Crystal record: Au2CaSiS4 (Pmn21)

Au2CaSiS4 was modelled from Cu2ZnSiS4 (Pmn21) by replacing Cu by Au, then replacing Zn by Ca.

r2SCAN: meta-GGA DFT (our DFT code), gave the structure
HSE06: hybrid DFT (VASP), at the r2SCAN geometry
PBEsol: plane-wave DFT (our DFT code), relaxed for itself
DD-PBE0+SOC: dielectric-dependent hybrid DFT (our DFT code), at the r2SCAN geometry

Computing times, on virtual CPUs of a shared AMD EPYC server
Method | k-points | One run
r2SCAN (our DFT code) | 4×4×4 | 2.4 min on 1 CPU
PBEsol (our DFT code) | 4×4×4 | 81 s on 1 CPU
r2SCAN+SOC (our DFT code) | 4×4×4 | 3.7 min on 4 CPUs
HSE06 (VASP) | 3×3×3 | not given
DD-PBE0+SOC (our DFT code) | 2×2×2 | 4.8 min on 4 CPUs
One run is the wall time to compute the 16-atom cell from scratch, at fixed geometry with those k-points, plus any analysis of its bands, orbitals and charges, which differs between methods. One run of DD-PBE0+SOC (our DFT code) leaves out the run for its permittivity. Semilocal runs correct the energies, forces and stresses of HSE06 (VASP) for a coarse k-mesh, and a single run's time leaves them out.

The formation energy's elemental references include the S8 molecule. DD-PBE0 is a dielectric-dependent global hybrid on PBE, whose share of exact exchange is 1/ε∞. By the cell's electronic permittivity in r2SCAN, 1/ε∞ is 17.1%. The HSE06 k-mesh is coarse, which can put its gap about 0.05 eV off.

Band gap (eV): r2SCAN gives 2.24, HSE06 gives 2.83, PBEsol gives 1.56, DD-PBE0+SOC gives 2.92
Formation energy (eV/atom): r2SCAN gives −0.842, PBEsol gives −0.728
Volume per atom (Å³): r2SCAN gives 23.53, PBEsol gives 21.92
Mean static permittivity: r2SCAN gives 10.1
Bulk modulus (GPa): PBEsol gives 43
Harmonic-mean electron mass (m_e): r2SCAN gives 0.877, PBEsol gives 0.356
Long-wavelength refractive index: r2SCAN gives 2.42, PBEsol gives 2.73
Shear modulus (GPa): PBEsol gives 13
Debye temperature from elasticity (K): PBEsol gives 183

In r2SCAN the gap is indirect; the valence edge is mainly S p and Au d. VdW-DF2 in the program VASP disagrees on the volume per atom, giving 25.92 Å³.

At 0 K, r2SCAN finds no imaginary vibration at the zone centre, though PBEsol finds a vibration that is very soft or unstable.

The crystal is orthorhombic, Pmn21 (No. 31), with a = 8.155 Å, b = 6.933 Å, c = 6.657 Å. Its sites are Si 2a (0, 0.288, 0.015); S 2a (0, 0.583, 0.138), 2a (0, 0.269, 0.702), 4b (0.213, 0.144, 0.127); Au 4b (0.300, 0.266, 0.436); Ca 2a (0, 0.639, 0.558). Si has 4 S at 2.09 to 2.20 Å.